Computed properties of RbKAg2Te2 (P-3m1)

RbKAg2Te2 was modelled from RbNaAg2Te2 (P-3m1) by replacing Na by K.

We optimised the atoms and lattice with plane-wave HSE06 in VASP, keeping the symmetry. For comparison we relaxed it with r2SCAN (VASP).

Computing times, on virtual CPUs of a shared Intel Xeon server
Method | k-points | One run
HSE06 (VASP) | 4×4×2 | not given
r2SCAN (VASP) | 7×7×3 | not given
SCAN (GPAW) | 7×7×3 | 3.5 min on 2 CPUs
B1WC (VASP) | 4×4×2 | not given
One run is the wall time to compute the 6-atom cell from scratch, at fixed geometry with those k-points, plus any analysis of its bands, orbitals and charges, which differs between methods. Semilocal runs correct the energies, forces and stresses of HSE06 (VASP) and B1WC (VASP) for a coarse k-mesh, and a single run's time leaves them out.

Spin-orbit coupling is left out of the properties listed below, though the crystal holds Te. For the thermal conductivity, force constants were fitted to randomly displaced supercells, with k-meshes of their own, for the phonons' Boltzmann equation with three-phonon, four-phonon and isotope scattering. The crystal is perfect, ordered and at its 0 K volume, and conduction and scattering by electrons are left out. With r2SCAN or PBEsol, half of about 90 measured crystals came within a fifth and nine in ten within a factor of 2, not counting the softest and most anharmonic, for which no value is given. Heat that tunnels between modes is added, by Wigner's formula. Where no program gave Born charges under r2SCAN, PBEsol's were used, which in eleven tests changed a value by up to 4%. A random alloy can conduct several times less than an ordered one, and tens of times less if its masses differ widely. The HSE06 k-mesh is coarse, which can put its gap about 0.05 eV off.

The crystal is trigonal, P-3m1 (No. 164), with a = 4.814 Å, c = 10.122 Å. Its sites are K 1b (0, 0, 1/2); Rb 1a (0, 0, 0); Ag 2d (1/3, 2/3, 0.2609); Te 2d (2/3, 1/3, 0.2586).

At 0 K, PBEsol in the program VASP finds no imaginary vibration at the zone centre.

Property | HSE06 | r2SCAN
Band gap (eV) | 1.30 | 0.91
Formation energy (eV/atom) | −0.777 | −0.775
Volume per atom (Å³) | 33.86 | 33.13
Mean lattice thermal conductivity at 300 K (W/(m K)) | n/a | 1.30

In HSE06 the gap is direct; the valence edge is mainly Te p and Ag d; the conduction edge is mainly Te s and Ag s. All-electron PBEsol in the program FLEUR disagrees on the band gap, giving 0.35 eV. vdW-DF3-opt2 typically makes a semiconductor's gap 1.2 eV too narrow. VdW-DF3-opt2 in the program Quantum ESPRESSO disagrees on the band gap, giving 0.44 eV.